Computed properties of C8H4Cr2Te8P2 (Cmce)

C8H4Cr2Te8P2 was derived from C8H4Cr2O8P2 (Cmce) by replacing O by Te.

r2SCAN+rVV10: meta-GGA DFT (our DFT code), gave the structure
HSE06: hybrid DFT (our DFT code), at the r2SCAN+rVV10 geometry

Computing times, on virtual CPUs of a shared Intel Xeon server
Method | k-points | One run
r2SCAN+rVV10 (our DFT code) | 3×3×2 | 1.7 min on 6 CPUs
r2SCAN+rVV10 (VASP) | 3×3×2 | not given
mBEEF (VASP) | 3×3×2 | not given
r2SCAN (VASP) | 3×3×2 | not given
r2SCAN0 (VASP) | 2×2×1 | not given
HSE06 (our DFT code) | 2×2×2 | 2.2 min on 6 CPUs
One run is the wall time to compute the 48-atom cell from scratch, at fixed geometry with those k-points, plus any analysis of its bands, orbitals and charges, which differs between methods. Semilocal runs correct the energies, forces and stresses of HSE06 (our DFT code) for a coarse k-mesh, and a single run's time leaves them out.

An atom moved by 2.8 Å as the cell relaxed, so its bonds may not be those that it was built with. The cell's proportions changed by 81% as it relaxed. The properties listed below are for a state with no moment on Cr. Spin-orbit coupling is left out of the properties listed below, though the crystal holds Te. The formation energy's elemental references include diamond-cubic C and orthorhombic P. The HSE06 k-mesh is coarse, which can put its gap about 0.05 eV off.

Property | Method and value
Band gap (eV) | r2SCAN+rVV10 gives 0.64, HSE06 gives 1.03
Formation energy (eV/atom) | r2SCAN+rVV10 gives 0.507
Volume per atom (Å³) | r2SCAN+rVV10 gives 20.82

In r2SCAN+rVV10 the gap is direct; the valence edge is mainly Te p and Cr d. r2SCAN0 typically makes a semiconductor's gap 0.7 eV too wide. The hybrid r2SCAN0 in the program VASP disagrees on the band gap, giving 1.89 eV. rVV10 in our DFT code disagrees on the band gap, giving 0.34 eV.

At 0 K, rVV10 in our DFT code finds a vibration that is very soft or unstable. In r2SCAN+rVV10 it is unstable against its elements.

data_C8H4Cr2Te8P2
_symmetry_space_group_name_H-M 'Cmce'
_symmetry_Int_Tables_number 64
_cell_length_a 18.02
_cell_length_b 9.356
_cell_length_c 11.856
_cell_angle_alpha 90
_cell_angle_beta 90
_cell_angle_gamma 90
loop_
_atom_site_label
_atom_site_fract_x
_atom_site_fract_y
_atom_site_fract_z
H1 0 0.2729 0.3412
H2 0 0.295 0.016
C1 0.0982 0.0132 0.164
C2 0.1527 0.0729 0.1057
Te1 0.0793 0.4686 0.1698
Te2 0.2529 0.1746 0.1317
P1 0 0.3317 0.4507
Cr1 0.0837 0 0